Relaxed structures: SiGe2N4

Biaxial strain was applied to SiGe2N4 in the (001) plane. Positive strain is tensile. Indices refer to the conventional cell of the ordered crystal (P21/m). On the hexagonal axes of the simpler crystal in which Ge and Si aren't told apart, (001) is of the type {10-10}. The atoms and the rest of the lattice relaxed, so that the only stress is the imposed one.

SiGe2N4 (P21/m), +0.5% biaxial strain in the (001) plane, relaxed in r2SCAN (VASP):
{"group": "P2_1/m", "cell": {"a": 7.889, "b": 3.035, "c": 7.916, "beta": 119.79}, "sites": [["Ge", "2e", 0.178, 0.75, 0.406], ["Ge", "2e", 0.2374, 0.75, 0.8321], ["N", "2e", 0.0292, 0.25, 0.3302], ["N", "2e", 0.3049, 0.25, 0.9816], ["N", "2e", 0.3385, 0.75, 0.2965], ["N", "2e", 0.3429, 0.75, 0.671], ["Si", "2e", 0.407, 0.25, 0.2325]]}

SiGe2N4 (P21/m), +0.5% biaxial strain in the (001) plane, relaxed in PBEsol (GPAW):
{"group": "P2_1/m", "cell": {"a": 7.93, "b": 3.05, "c": 7.953, "beta": 119.74}, "sites": [["Ge", "2e", 0.1759, 0.75, 0.4061], ["Ge", "2e", 0.2399, 0.75, 0.8341], ["N", "2e", 0.0268, 0.25, 0.3301], ["N", "2e", 0.3066, 0.25, 0.9839], ["N", "2e", 0.3385, 0.75, 0.2985], ["N", "2e", 0.343, 0.75, 0.6707], ["Si", "2e", 0.4073, 0.25, 0.2351]]}

SiGe2N4 (P21/m), +0.5% biaxial strain in the (001) plane, relaxed in LDA (CP2K):
{"group": "P2_1/m", "cell": {"a": 7.817, "b": 3.004, "c": 7.828, "beta": 119.83}, "sites": [["Ge", "2e", 0.1754, 0.75, 0.4056], ["Ge", "2e", 0.2385, 0.75, 0.8333], ["N", "2e", 0.0276, 0.25, 0.3297], ["N", "2e", 0.3062, 0.25, 0.9821], ["N", "2e", 0.3386, 0.75, 0.2996], ["N", "2e", 0.3409, 0.75, 0.6702], ["Si", "2e", 0.408, 0.25, 0.2352]]}

SiGe2N4 (P21/m), +1% biaxial strain in the (001) plane, relaxed in r2SCAN (VASP):
{"group": "P2_1/m", "cell": {"a": 7.877, "b": 3.05, "c": 7.914, "beta": 119.49}, "sites": [["Ge", "2e", 0.2279, 0.25, 0.4064], ["Ge", "2e", 0.4063, 0.75, 0.1685], ["N", "2e", 0.0423, 0.75, 0.7057], ["N", "2e", 0.3016, 0.75, 0.3315], ["N", "2e", 0.3239, 0.25, 0.0196], ["N", "2e", 0.3276, 0.25, 0.6714], ["Si", "2e", 0.1743, 0.25, 0.7693]]}

SiGe2N4 (P21/m), +1% biaxial strain in the (001) plane, relaxed in PBEsol (GPAW):
{"group": "P2_1/m", "cell": {"a": 7.916, "b": 3.066, "c": 7.958, "beta": 119.54}, "sites": [["Ge", "2e", 0.2302, 0.25, 0.4066], ["Ge", "2e", 0.4067, 0.75, 0.1666], ["N", "2e", 0.0404, 0.75, 0.7037], ["N", "2e", 0.3041, 0.75, 0.3316], ["N", "2e", 0.3232, 0.25, 0.0174], ["N", "2e", 0.3273, 0.25, 0.6712], ["Si", "2e", 0.1721, 0.25, 0.7668]]}

SiGe2N4 (P21/m), +1% biaxial strain in the (001) plane, relaxed in LDA (CP2K):
{"group": "P2_1/m", "cell": {"a": 7.805, "b": 3.019, "c": 7.831, "beta": 119.59}, "sites": [["Ge", "2e", 0.2302, 0.25, 0.4062], ["Ge", "2e", 0.4061, 0.75, 0.1673], ["N", "2e", 0.0392, 0.75, 0.7025], ["N", "2e", 0.3028, 0.75, 0.3311], ["N", "2e", 0.3247, 0.25, 0.0192], ["N", "2e", 0.3287, 0.25, 0.6706], ["Si", "2e", 0.1727, 0.25, 0.7668]]}

SiGe2N4 (P21/m), +1.5% biaxial strain in the (001) plane, relaxed in r2SCAN (VASP):
{"group": "P2_1/m", "cell": {"a": 7.865, "b": 3.065, "c": 7.901, "beta": 119.06}, "sites": [["Ge", "2e", 0.2279, 0.25, 0.4068], ["Ge", "2e", 0.4072, 0.75, 0.1691], ["N", "2e", 0.0425, 0.75, 0.7077], ["N", "2e", 0.3022, 0.75, 0.3328], ["N", "2e", 0.3244, 0.25, 0.0208], ["N", "2e", 0.3272, 0.25, 0.6718], ["Si", "2e", 0.1742, 0.25, 0.7711]]}

SiGe2N4 (P21/m), +1.5% biaxial strain in the (001) plane, relaxed in PBEsol (GPAW):
{"group": "P2_1/m", "cell": {"a": 7.902, "b": 3.081, "c": 7.944, "beta": 119.09}, "sites": [["Ge", "2e", 0.2301, 0.25, 0.4071], ["Ge", "2e", 0.4076, 0.75, 0.1672], ["N", "2e", 0.0406, 0.75, 0.7059], ["N", "2e", 0.3047, 0.75, 0.3331], ["N", "2e", 0.3238, 0.25, 0.0187], ["N", "2e", 0.3269, 0.25, 0.6717], ["Si", "2e", 0.172, 0.25, 0.7688]]}

SiGe2N4 (P21/m), +1.5% biaxial strain in the (001) plane, relaxed in LDA (CP2K):
{"group": "P2_1/m", "cell": {"a": 7.793, "b": 3.034, "c": 7.82, "beta": 119.16}, "sites": [["Ge", "2e", 0.2302, 0.25, 0.4066], ["Ge", "2e", 0.4069, 0.75, 0.168], ["N", "2e", 0.0394, 0.75, 0.7045], ["N", "2e", 0.3034, 0.75, 0.3324], ["N", "2e", 0.3253, 0.25, 0.0203], ["N", "2e", 0.3283, 0.25, 0.671], ["Si", "2e", 0.1726, 0.25, 0.7686]]}

SiGe2N4 (P21/m), +1.5% biaxial strain in the (001) plane, other dimensions held, relaxed in r2SCAN (VASP):
{"group": "P2_1/m", "cell": {"a": 7.929, "b": 3.065, "c": 7.971, "beta": 119.62}, "sites": [["Ge", "2e", 0.2268, 0.25, 0.4064], ["Ge", "2e", 0.4056, 0.75, 0.1692], ["N", "2e", 0.0434, 0.75, 0.7058], ["N", "2e", 0.3003, 0.75, 0.3313], ["N", "2e", 0.3238, 0.25, 0.0201], ["N", "2e", 0.328, 0.25, 0.6715], ["Si", "2e", 0.1756, 0.25, 0.7699]]}

SiGe2N4 (P21/m), +1.5% biaxial strain in the (001) plane, other dimensions held, relaxed in PBEsol (GPAW):
{"group": "P2_1/m", "cell": {"a": 7.973, "b": 3.081, "c": 8.017, "beta": 119.69}, "sites": [["Ge", "2e", 0.2286, 0.25, 0.4064], ["Ge", "2e", 0.406, 0.75, 0.1676], ["N", "2e", 0.0418, 0.75, 0.7041], ["N", "2e", 0.3024, 0.75, 0.3313], ["N", "2e", 0.3235, 0.25, 0.0182], ["N", "2e", 0.3277, 0.25, 0.6712], ["Si", "2e", 0.1738, 0.25, 0.7677]]}

SiGe2N4 (P21/m), +1.5% biaxial strain in the (001) plane, other dimensions held, relaxed in LDA (CP2K):
{"group": "P2_1/m", "cell": {"a": 7.858, "b": 3.034, "c": 7.884, "beta": 119.71}, "sites": [["Ge", "2e", 0.2289, 0.25, 0.4059], ["Ge", "2e", 0.4056, 0.75, 0.1682], ["N", "2e", 0.0405, 0.75, 0.7029], ["N", "2e", 0.3014, 0.75, 0.3309], ["N", "2e", 0.3249, 0.25, 0.0199], ["N", "2e", 0.329, 0.25, 0.6706], ["Si", "2e", 0.1741, 0.25, 0.7675]]}
